Relaxed structures: HfC

In HfC, one C atom in 16 was replaced by N, P or Ge. All runs used one cell of 32 atoms, in which the atoms and the lattice relaxed.

N substituting for C in HfC (Fm-3m), 1 in 16, relaxed in r2SCAN (VASP):
{"group": "Im-3m", "cell": {"a": 9.255}, "sites": [["C", "6b", 0, 0, 0.5], ["C", "24h", 0, 0.2493, 0.2493], ["Hf", "8c", 0.25, 0.25, 0.25], ["Hf", "12d", 0, 0.25, 0.5], ["Hf", "12e", 0, 0, 0.2508], ["N", "2a", 0, 0, 0]]}

N substituting for C in HfC (Fm-3m), 1 in 16, relaxed in PBEsol (VASP):
{"group": "Im-3m", "cell": {"a": 9.198}, "sites": [["C", "6b", 0, 0, 0.5], ["C", "24h", 0, 0.2494, 0.2494], ["Hf", "8c", 0.25, 0.25, 0.25], ["Hf", "12d", 0, 0.25, 0.5], ["Hf", "12e", 0, 0, 0.2504], ["N", "2a", 0, 0, 0]]}

P substituting for C in HfC (Fm-3m), 1 in 16, relaxed in r2SCAN (VASP):
{"group": "Im-3m", "cell": {"a": 9.35}, "sites": [["C", "6b", 0, 0, 0.5], ["C", "24h", 0, 0.2509, 0.2509], ["Hf", "8c", 0.25, 0.25, 0.25], ["Hf", "12d", 0, 0.25, 0.5], ["Hf", "12e", 0, 0, 0.2625], ["P", "2a", 0, 0, 0]]}

P substituting for C in HfC (Fm-3m), 1 in 16, relaxed in PBEsol (VASP):
{"group": "Im-3m", "cell": {"a": 9.291}, "sites": [["C", "6b", 0, 0, 0.5], ["C", "24h", 0, 0.2508, 0.2508], ["Hf", "8c", 0.25, 0.25, 0.25], ["Hf", "12d", 0, 0.25, 0.5], ["Hf", "12e", 0, 0, 0.2625], ["P", "2a", 0, 0, 0]]}

Ge substituting for C in HfC (Fm-3m), 1 in 16, relaxed in r2SCAN (VASP):
{"group": "Im-3m", "cell": {"a": 9.37}, "sites": [["C", "6b", 0, 0, 0.5], ["C", "24h", 0, 0.2515, 0.2515], ["Ge", "2a", 0, 0, 0], ["Hf", "8c", 0.25, 0.25, 0.25], ["Hf", "12d", 0, 0.25, 0.5], ["Hf", "12e", 0, 0, 0.2654]]}

Ge substituting for C in HfC (Fm-3m), 1 in 16, relaxed in PBEsol (VASP):
{"group": "Im-3m", "cell": {"a": 9.31}, "sites": [["C", "6b", 0, 0, 0.5], ["C", "24h", 0, 0.2512, 0.2512], ["Ge", "2a", 0, 0, 0], ["Hf", "8c", 0.25, 0.25, 0.25], ["Hf", "12d", 0, 0.25, 0.5], ["Hf", "12e", 0, 0, 0.2657]]}
